Relaxed structures: YCuO2

In YCuO2, one Cu atom in 8 was replaced by Ag or Pb. All runs used one cell of 32 atoms, in which the atoms and the lattice relaxed.

Ag substituting for Cu in YCuO2 (P63/mmc), 1 in 8, relaxed in r2SCAN (VASP):
{"group": "P-6m2", "cell": {"a": 7.054, "c": 11.491}, "sites": [["Ag", "1a", 0, 0, 0], ["Cu", "1f", "2/3", "1/3", 0.5], ["Cu", "3j", 0.5052, 0.0104, 0], ["Cu", "3k", 0.174, 0.3481, 0.5], ["O", "2g", 0, 0, 0.1754], ["O", "2i", "2/3", "1/3", 0.343], ["O", "6n", 0.1711, 0.3421, 0.3416], ["O", "6n", 0.5029, 0.0059, 0.159], ["Y", "2h", "1/3", "2/3", 0.2434], ["Y", "6n", 0.3341, 0.167, 0.2556]]}

Ag substituting for Cu in YCuO2 (P63/mmc), 1 in 8, relaxed in PBEsol (VASP):
{"group": "P-6m2", "cell": {"a": 7.015, "c": 11.398}, "sites": [["Ag", "1a", 0, 0, 0], ["Cu", "1f", "2/3", "1/3", 0.5], ["Cu", "3j", 0.5072, 0.0144, 0], ["Cu", "3k", 0.1762, 0.3523, 0.5], ["O", "2g", 0, 0, 0.1752], ["O", "2i", "2/3", "1/3", 0.3428], ["O", "6n", 0.1714, 0.3428, 0.3412], ["O", "6n", 0.5034, 0.0068, 0.1593], ["Y", "2h", "1/3", "2/3", 0.2423], ["Y", "6n", 0.3341, 0.167, 0.2558]]}

Pb substituting for Cu in YCuO2 (P63/mmc), 1 in 8, spin-polarized, relaxed in r2SCAN (VASP):
{"group": "P-6m2", "cell": {"a": 7.031, "c": 11.705}, "sites": [["Cu", "1f", "2/3", "1/3", 0.5], ["Cu", "3j", 0.5114, 0.0227, 0], ["Cu", "3k", 0.1845, 0.3691, 0.5], ["O", "2g", 0, 0, 0.1959], ["O", "2i", "2/3", "1/3", 0.3472], ["O", "6n", 0.1769, 0.3537, 0.344], ["O", "6n", 0.5061, 0.0122, 0.1588], ["Pb", "1a", 0, 0, 0], ["Y", "2h", "1/3", "2/3", 0.2375], ["Y", "6n", 0.335, 0.1675, 0.2638]]}

Pb substituting for Cu in YCuO2 (P63/mmc), 1 in 8, spin-polarized, relaxed in PBEsol (VASP):
{"group": "P-6m2", "cell": {"a": 6.99, "c": 11.614}, "sites": [["Cu", "1f", "2/3", "1/3", 0.5], ["Cu", "3j", 0.5116, 0.0232, 0], ["Cu", "3k", 0.1868, 0.3737, 0.5], ["O", "2g", 0, 0, 0.1964], ["O", "2i", "2/3", "1/3", 0.347], ["O", "6n", 0.1773, 0.3547, 0.3436], ["O", "6n", 0.5066, 0.0132, 0.159], ["Pb", "1a", 0, 0, 0], ["Y", "2h", "1/3", "2/3", 0.2361], ["Y", "6n", 0.335, 0.1675, 0.2641]]}
